Ba2ZnBiSb (Ima2)

Ba2ZnBiSb was derived from Ba2ZnBi2 (Ibam) by replacing 50% of the Bi by Sb in an ordered pattern.

We optimised the atoms and lattice with plane-wave PBE in VASP, keeping the symmetry. We then ran the hybrid HSE06+D3(BJ) (VASP) on the result. For comparison we relaxed it with the machine-learned potential PET-OMAD-S.

Computing times, on virtual CPUs of a shared server
Method | k-points | One run
PBE (VASP) | 5×5×5 | 2.9 min on 4 CPUs
HSE06+D3(BJ) (VASP) | 3×3×3 | 9.7 min on 16 CPUs
PET-OMAD-S | n/a | under 1 s on 1 CPU
One run is the wall time to compute the 10-atom cell from scratch, at fixed geometry with those k-points, plus any analysis of its bands, orbitals and charges, which differs between methods.

The HSE06+D3(BJ) k-mesh misses a band edge, which was reached by a step of 0.18 eV along the PBE bands. Spin-orbit coupling is left out of the properties listed below, though the crystal holds Bi.

Orthorhombic, Ima2 (No. 46), with a = 7.135 Å, b = 14.431 Å, c = 7.341 Å
Zn 4a (0, 0, 0.754)
Ba 4b (3/4, 0.1337, 0.044), 4b (1/4, 0.1371, 0.456)
Bi 4b (1/4, 0.6140, 0.041)
Sb 4b (1/4, 0.3892, 0.456)

Property | PBE | HSE06+D3(BJ) | PET-OMAD-S
Band gap (eV) | 0.19 | 0.66 | n/a
Formation energy (eV/atom) | −0.809 | n/a | −0.811
Volume per atom (Å³) | 37.79 | n/a | 35.59
Bulk modulus (GPa) | n/a | n/a | 30

At 0 K, PET-OMAD-S finds no imaginary vibration in a supercell of 80 atoms.